Relaxed structures: InGaAsSb

In InGaAsSb, one In atom in 9 was replaced by Cd or Pb. All runs used one cell of 36 atoms, in which the atoms and the lattice relaxed.

Cd substituting for In in InGaAsSb (P3m1), 1 in 9, relaxed in r2SCAN (VASP):
{"group": "R3m", "cell": {"a": 12.93, "c": 21.334}, "sites": [["As", "9b", 0.2209, 0.1105, 0.3382], ["As", "9b", 0.2217, 0.4434, 0.3395], ["As", "9b", 0.2222, 0.4443, 0.6716], ["Cd", "3a", 0, 0, 0.3814], ["Ga", "9b", 0.22, 0.11, 0.5573], ["Ga", "9b", 0.2215, 0.4429, 0.8904], ["Ga", "9b", 0.222, 0.444, 0.5559], ["In", "3a", 0, 0, 0.0474], ["In", "3a", 0, 0, 0.7136], ["In", "18c", 0.0026, 0.3338, 0.0465], ["Sb", "3a", 0, 0, 0.1808], ["Sb", "3a", 0, 0, 0.5127], ["Sb", "3a", 0, 0, 0.8468], ["Sb", "18c", 0.0011, 0.3338, 0.1798]]}

Cd substituting for In in InGaAsSb (P3m1), 1 in 9, relaxed in PBEsol (Quantum ESPRESSO):
{"group": "R3m", "cell": {"a": 12.862, "c": 21.249}, "sites": [["As", "9b", 0.2199, 0.1099, 0.005], ["As", "9b", 0.2217, 0.4434, 0.0062], ["As", "9b", 0.2222, 0.4444, 0.3383], ["Cd", "3a", 0, 0, 0.0484], ["Ga", "9b", 0.2199, 0.1099, 0.224], ["Ga", "9b", 0.2214, 0.4429, 0.557], ["Ga", "9b", 0.222, 0.4441, 0.2224], ["In", "3a", 0, 0, 0.3806], ["In", "3a", 0, 0, 0.7143], ["In", "18c", 0.0026, 0.3338, 0.7134], ["Sb", "3a", 0, 0, 0.1788], ["Sb", "3a", 0, 0, 0.5133], ["Sb", "3a", 0, 0, 0.8473], ["Sb", "18c", 0.0013, 0.3339, 0.8463]]}

Pb substituting for In in InGaAsSb (P3m1), 1 in 9, relaxed in r2SCAN (VASP):
{"group": "R3m", "cell": {"a": 13.003, "c": 21.415}, "sites": [["As", "9b", 0.2171, 0.4343, 0.0027], ["As", "9b", 0.2218, 0.1109, 0.0052], ["As", "9b", 0.2219, 0.4437, 0.3394], ["Ga", "9b", 0.2211, 0.4423, 0.2241], ["Ga", "9b", 0.2213, 0.4426, 0.8876], ["Ga", "9b", 0.2219, 0.111, 0.8896], ["In", "3a", 0, 0, 0.0474], ["In", "3a", 0, 0, 0.7137], ["In", "18c", 0.0014, 0.3335, 0.7139], ["Pb", "3a", 0, 0, 0.3809], ["Sb", "3a", 0, 0, 0.1808], ["Sb", "3a", 0, 0, 0.5206], ["Sb", "3a", 0, 0, 0.8469], ["Sb", "18c", 0.0005, 0.3328, 0.5134]]}

Pb substituting for In in InGaAsSb (P3m1), 1 in 9, relaxed in PBEsol (Quantum ESPRESSO):
{"group": "R3m", "cell": {"a": 12.983, "c": 21.246}, "sites": [["As", "9b", 0.2176, 0.4352, 0.0037], ["As", "9b", 0.2214, 0.1107, 0.0058], ["As", "9b", 0.2222, 0.4444, 0.339], ["Ga", "9b", 0.2208, 0.4417, 0.2226], ["Ga", "9b", 0.2215, 0.1108, 0.8894], ["Ga", "9b", 0.2216, 0.4432, 0.8874], ["In", "3a", 0, 0, 0.0479], ["In", "3a", 0, 0, 0.7137], ["In", "18c", 0.0007, 0.3354, 0.3807], ["Pb", "3a", 0, 0, 0.3807], ["Sb", "3a", 0, 0, 0.1811], ["Sb", "3a", 0, 0, 0.5198], ["Sb", "3a", 0, 0, 0.847], ["Sb", "18c", 0.001, 0.3336, 0.5137]]}
